Computed properties of AlGa3Te2Se2 (Cm)

AlGa3Te2Se2 was built from In2TeSe (R3m; itself made from InSe by substitution) by replacing In by Al, then replacing 75% of the Al by Ga in an ordered pattern.

How was it computed?
Structure relaxed by PBE+D3(BJ) in the program GPAW. Relaxed separately: the machine-learned potential PET-OMat-S+D3(BJ).

Computing times, on virtual CPUs of a shared server
Method | k-points | One run
PBE+D3(BJ) (GPAW) | 4×4×4 | 4.2 min on 2 CPUs
PET-OMat-S+D3(BJ) | n/a | under 1 s on 1 CPU
One run is the wall time to compute the 16-atom cell from scratch, at fixed geometry with those k-points, plus any analysis of its bands, orbitals and charges, which differs between methods.

Spin-orbit coupling is left out of the properties listed below, though the crystal holds Te.

Where are the atoms?
The crystal is monoclinic (Cm). Its primitive cell in POSCAR format:
AlGa3Te2Se2
1.0
3.9279 6.8066 0.0001
-3.9307 6.8082 0
-0.0009 4.5383 8.121
Se Ga Al Te
4 6 2 4
Direct
0.8222 0.8211 0.5357
0.821 0.3213 0.5365
0.3211 0.821 0.5357
0.3211 0.3221 0.5357
0.6086 0.6108 0.6748
0.6086 0.1058 0.6748
0.1042 0.6071 0.6817
0.5075 0.5055 0.9767
0.5075 0.0104 0.9767
0.0108 0.0125 0.9642
0.1153 0.1135 0.6577
0.0057 0.5028 0.9886
0.623 0.1178 0.1414
0.6169 0.6205 0.142
0.1187 0.115 0.1427
0.1187 0.6236 0.1427

What does the calculation predict?
Property | PBE+D3(BJ) | PET-OMat-S+D3(BJ)
Band gap (eV) | 0.48 | n/a
Formation energy (eV/atom) | −0.428 | −0.424
Volume per atom (Å³) | 27.15 | 27.11
Bulk modulus (GPa) | n/a | 30

In PBE+D3(BJ) the gap is direct in this ordered cell; the valence edge is mainly Se p and Te p.

What is known of its stability?
At 0 K, PET-OMat-S+D3(BJ) finds no imaginary vibration in a supercell of 64 atoms. Its PBE+D3(BJ) energy of mixing from Al2TeSe and Ga2TeSe in the R3m structure is −6 meV/atom.